Relaxed structures: TaW3Se8

One point defect at a time was put into TaW3Se8: Se vacancy (site 2 of 4); W vacancy (site 1 of 2); Se-on-W antisite (site 2 of 2). The perfect cell has 36 atoms. Its lattice was held, and the atoms relaxed.

A neutral Se vacancy (site 2 of 4) in TaW3Se8 (P-6m2), 36-atom cell, relaxed in PBE+D3(BJ) (VASP):
{"group": "P31m", "cell": {"a": 5.746, "c": 25.458}, "sites": [["Se", "1a", 0, 0, 0.0665], ["Se", "1a", 0, 0, 0.4328], ["Se", "1a", 0, 0, 0.5678], ["Se", "2b", "1/3", "2/3", 0.0637], ["Se", "2b", "1/3", "2/3", 0.4328], ["Se", "2b", "1/3", "2/3", 0.5678], ["Se", "2b", "1/3", "2/3", 0.9342], ["Se", "3c", 0, 0.3328, 0.8163], ["Se", "3c", 0, "1/3", 0.3154], ["Se", "3c", 0, 0.3334, 0.184], ["Se", "3c", 0, 0.3335, 0.6849], ["Ta", "3c", 0, 0.3333, 0.5003], ["W", "1a", 0, 0, 0.2497], ["W", "1a", 0, 0, 0.7505], ["W", "2b", "1/3", "2/3", 0.2497], ["W", "2b", "1/3", "2/3", 0.7507], ["W", "3c", 0, 0.3196, 0.9993]]}

A neutral W vacancy (site 1 of 2) in TaW3Se8 (P-6m2), 36-atom cell, relaxed in PBE+D3(BJ) (VASP):
{"group": "P31m", "cell": {"a": 5.746, "c": 25.458}, "sites": [["Se", "1a", 0, 0, 0.0644], ["Se", "1a", 0, 0, 0.434], ["Se", "1a", 0, 0, 0.5689], ["Se", "1a", 0, 0, 0.9332], ["Se", "2b", "1/3", "2/3", 0.0646], ["Se", "2b", "1/3", "2/3", 0.4337], ["Se", "2b", "1/3", "2/3", 0.5693], ["Se", "2b", "1/3", "2/3", 0.9329], ["Se", "3c", 0, 0.3333, 0.3156], ["Se", "3c", 0, 0.3333, 0.1842], ["Se", "3c", 0, 0.3348, 0.8143], ["Se", "3c", 0, 0.3357, 0.6852], ["Ta", "3c", 0, 0.3341, 0.5016], ["W", "1a", 0, 0, 0.2499], ["W", "2b", "1/3", "2/3", 0.2499], ["W", "2b", "1/3", "2/3", 0.7497], ["W", "3c", 0, 0.334, 0.9988]]}

A neutral Se-on-W antisite (site 2 of 2) in TaW3Se8 (P-6m2), 36-atom cell, relaxed in PBE+D3(BJ) (VASP):
{"group": "Amm2", "cell": {"a": 25.458, "b": 9.952, "c": 5.746}, "sites": [["Se", "2a", 0, 0, 0.8857], ["Se", "4c", 0.0671, 0, 0.3459], ["Se", "4c", 0.1837, 0, 0.0028], ["Se", "4c", 0.3153, 0, 0.0026], ["Se", "4c", 0.4325, 0, 0.3353], ["Se", "8f", 0.068, 0.1845, 0.832], ["Se", "8f", 0.1839, 0.1664, 0.5026], ["Se", "8f", 0.3152, 0.1667, 0.5027], ["Se", "8f", 0.4325, 0.1667, 0.8352], ["Ta", "2b", 0.5, 0, 0.0019], ["Ta", "4e", 0.5, 0.1667, 0.5019], ["W", "4c", 0.2495, 0, 0.336], ["W", "4d", 0, 0.1591, 0.5053], ["W", "8f", 0.2495, 0.1666, 0.836]]}
